Relaxed structures: ZrTiSnSe6

In ZrTiSnSe6, one Sn atom in 4 was replaced by Ga or In. All runs used one cell of 36 atoms, in which the atoms and the lattice relaxed.

ZrTiSnSe6 (P3m1), relaxed in r2SCAN+D3(BJ) (VASP):
{"group": "P3m1", "cell": {"a": 3.728, "c": 18.392}, "sites": [["Se", "1b", "1/3", "2/3", 0.0825], ["Se", "1b", "1/3", "2/3", 0.4237], ["Se", "1b", "1/3", "2/3", 0.7461], ["Se", "1c", "2/3", "1/3", 0.2492], ["Se", "1c", "2/3", "1/3", 0.5892], ["Se", "1c", "2/3", "1/3", 0.9093], ["Sn", "1a", 0, 0, 0.3364], ["Ti", "1a", 0, 0, 0.6677], ["Zr", "1a", 0, 0, 0.9959]]}

ZrTiSnSe6 (P3m1), relaxed in optPBE-vdW (VASP):
{"group": "P3m1", "cell": {"a": 3.776, "c": 18.897}, "sites": [["Se", "1b", "1/3", "2/3", 0.255], ["Se", "1b", "1/3", "2/3", 0.5763], ["Se", "1b", "1/3", "2/3", 0.9191], ["Se", "1c", "2/3", "1/3", 0.0894], ["Se", "1c", "2/3", "1/3", 0.4097], ["Se", "1c", "2/3", "1/3", 0.7505], ["Sn", "1a", 0, 0, 0.6634], ["Ti", "1a", 0, 0, 0.3323], ["Zr", "1a", 0, 0, 0.0043]]}

ZrTiSnSe6 (P3m1), relaxed in HSE06+D3(BJ) (VASP):
{"group": "P3m1", "cell": {"a": 3.67, "c": 17.734}, "sites": [["Se", "1b", "1/3", "2/3", 0.2511], ["Se", "1b", "1/3", "2/3", 0.5736], ["Se", "1b", "1/3", "2/3", 0.9137], ["Se", "1c", "2/3", "1/3", 0.094], ["Se", "1c", "2/3", "1/3", 0.4137], ["Se", "1c", "2/3", "1/3", 0.754], ["Sn", "1a", 0, 0, 0.6638], ["Ti", "1a", 0, 0, 0.3323], ["Zr", "1a", 0, 0, 0.0038]]}

Ga substituting for Sn in ZrTiSnSe6 (P3m1), 1 in 4, relaxed in r2SCAN+D3(BJ) (VASP):
{"group": "P3m1", "cell": {"a": 7.41, "c": 18.24}, "sites": [["Ga", "1a", 0, 0, 0.3372], ["Se", "1b", "1/3", "2/3", 0.2479], ["Se", "1b", "1/3", "2/3", 0.5868], ["Se", "1b", "1/3", "2/3", 0.9085], ["Se", "1c", "2/3", "1/3", 0.0843], ["Se", "1c", "2/3", "1/3", 0.4264], ["Se", "1c", "2/3", "1/3", 0.7459], ["Se", "3d", 0.162, 0.324, 0.423], ["Se", "3d", 0.1665, 0.333, 0.0841], ["Se", "3d", 0.1667, 0.3335, 0.7461], ["Se", "3d", 0.3238, 0.1619, 0.2513], ["Se", "3d", 0.333, 0.1665, 0.5872], ["Se", "3d", 0.3335, 0.1668, 0.9083], ["Sn", "3d", 0, 0.5, 0.3371], ["Ti", "1a", 0, 0, 0.6665], ["Ti", "3d", 0.0004, 0.5002, 0.6663], ["Zr", "1a", 0, 0, 0.9963], ["Zr", "3d", 0.5001, 0.0002, 0.9966]]}

Ga substituting for Sn in ZrTiSnSe6 (P3m1), 1 in 4, relaxed in rev-vdW-DF2 (VASP):
{"group": "P3m1", "cell": {"a": 7.404, "c": 18.143}, "sites": [["Ga", "1a", 0, 0, 0.337], ["Se", "1b", "1/3", "2/3", 0.2453], ["Se", "1b", "1/3", "2/3", 0.5853], ["Se", "1b", "1/3", "2/3", 0.9067], ["Se", "1c", "2/3", "1/3", 0.0859], ["Se", "1c", "2/3", "1/3", 0.4291], ["Se", "1c", "2/3", "1/3", 0.7477], ["Se", "3d", 0.1614, 0.3228, 0.4255], ["Se", "3d", 0.1665, 0.333, 0.0856], ["Se", "3d", 0.1667, 0.3335, 0.7479], ["Se", "3d", 0.3227, 0.1614, 0.2488], ["Se", "3d", 0.333, 0.1665, 0.5857], ["Se", "3d", 0.3335, 0.1668, 0.9065], ["Sn", "3d", 0, 0.5, 0.3371], ["Ti", "1a", 0, 0, 0.6666], ["Ti", "3d", 0.0006, 0.5003, 0.6665], ["Zr", "1a", 0, 0, 0.996], ["Zr", "3d", 0.5001, 0.0002, 0.9964]]}

Ga substituting for Sn in ZrTiSnSe6 (P3m1), 1 in 4, relaxed in optPBE-vdW (VASP):
{"group": "P3m1", "cell": {"a": 7.489, "c": 18.899}, "sites": [["Ga", "1a", 0, 0, 0.3366], ["Se", "1b", "1/3", "2/3", 0.248], ["Se", "1b", "1/3", "2/3", 0.5889], ["Se", "1b", "1/3", "2/3", 0.9104], ["Se", "1c", "2/3", "1/3", 0.0823], ["Se", "1c", "2/3", "1/3", 0.4253], ["Se", "1c", "2/3", "1/3", 0.7451], ["Se", "3d", 0.1618, 0.3236, 0.4221], ["Se", "3d", 0.1665, 0.3331, 0.0821], ["Se", "3d", 0.1667, 0.3334, 0.7453], ["Se", "3d", 0.3235, 0.1618, 0.2513], ["Se", "3d", 0.3331, 0.1666, 0.5891], ["Se", "3d", 0.3335, 0.1667, 0.9102], ["Sn", "3d", 0, 0.5, 0.3366], ["Ti", "1a", 0, 0, 0.667], ["Ti", "3d", 0.0004, 0.5002, 0.6669], ["Zr", "1a", 0, 0, 0.9962], ["Zr", "3d", 0.5001, 0.0002, 0.9964]]}

In substituting for Sn in ZrTiSnSe6 (P3m1), 1 in 4, relaxed in r2SCAN+D3(BJ) (VASP):
{"group": "P3m1", "cell": {"a": 7.449, "c": 18.302}, "sites": [["In", "1a", 0, 0, 0.3369], ["Se", "1b", "1/3", "2/3", 0.2485], ["Se", "1b", "1/3", "2/3", 0.5892], ["Se", "1b", "1/3", "2/3", 0.9082], ["Se", "1c", "2/3", "1/3", 0.0822], ["Se", "1c", "2/3", "1/3", 0.4256], ["Se", "1c", "2/3", "1/3", 0.7465], ["Se", "3d", 0.1665, 0.333, 0.7464], ["Se", "3d", 0.1667, 0.3334, 0.0826], ["Se", "3d", 0.1689, 0.3377, 0.4254], ["Se", "3d", 0.333, 0.1665, 0.9082], ["Se", "3d", 0.3334, 0.1667, 0.5887], ["Se", "3d", 0.3379, 0.1689, 0.2487], ["Sn", "3d", 0.5, 0, 0.337], ["Ti", "1a", 0, 0, 0.6674], ["Ti", "3d", 0.0001, 0.5001, 0.6674], ["Zr", "1a", 0, 0, 0.9957], ["Zr", "3d", 0.5001, 0.0001, 0.9956]]}

In substituting for Sn in ZrTiSnSe6 (P3m1), 1 in 4, relaxed in rev-vdW-DF2 (VASP):
{"group": "P3m1", "cell": {"a": 7.443, "c": 18.195}, "sites": [["In", "1a", 0, 0, 0.3371], ["Se", "1b", "1/3", "2/3", 0.2459], ["Se", "1b", "1/3", "2/3", 0.5878], ["Se", "1b", "1/3", "2/3", 0.9063], ["Se", "1c", "2/3", "1/3", 0.0836], ["Se", "1c", "2/3", "1/3", 0.4284], ["Se", "1c", "2/3", "1/3", 0.7482], ["Se", "3d", 0.1665, 0.333, 0.748], ["Se", "3d", 0.1667, 0.3335, 0.0842], ["Se", "3d", 0.1684, 0.3368, 0.4281], ["Se", "3d", 0.333, 0.1665, 0.9064], ["Se", "3d", 0.3334, 0.1667, 0.587], ["Se", "3d", 0.3368, 0.1684, 0.2462], ["Sn", "3d", 0.5, 0, 0.3371], ["Ti", "1a", 0, 0, 0.6677], ["Ti", "3d", 0.5, 0.0001, 0.6674], ["Zr", "1a", 0, 0, 0.9955], ["Zr", "3d", 0.5001, 0.0001, 0.9954]]}

In substituting for Sn in ZrTiSnSe6 (P3m1), 1 in 4, relaxed in optPBE-vdW (VASP):
{"group": "P3m1", "cell": {"a": 7.529, "c": 18.978}, "sites": [["In", "1a", 0, 0, 0.3366], ["Se", "1b", "1/3", "2/3", 0.2486], ["Se", "1b", "1/3", "2/3", 0.5919], ["Se", "1b", "1/3", "2/3", 0.9102], ["Se", "1c", "2/3", "1/3", 0.0802], ["Se", "1c", "2/3", "1/3", 0.4243], ["Se", "1c", "2/3", "1/3", 0.7459], ["Se", "3d", 0.1667, 0.3335, 0.0806], ["Se", "3d", 0.1672, 0.3344, 0.7452], ["Se", "3d", 0.1688, 0.3377, 0.4243], ["Se", "3d", 0.3324, 0.1662, 0.5905], ["Se", "3d", 0.333, 0.1665, 0.9103], ["Se", "3d", 0.3373, 0.1687, 0.2488], ["Sn", "3d", 0, 0.5, 0.3365], ["Ti", "1a", 0, 0, 0.6749], ["Ti", "3d", 0.5029, 0.0058, 0.6656], ["Zr", "1a", 0, 0, 0.9955], ["Zr", "3d", 0.5001, 0.0001, 0.9955]]}
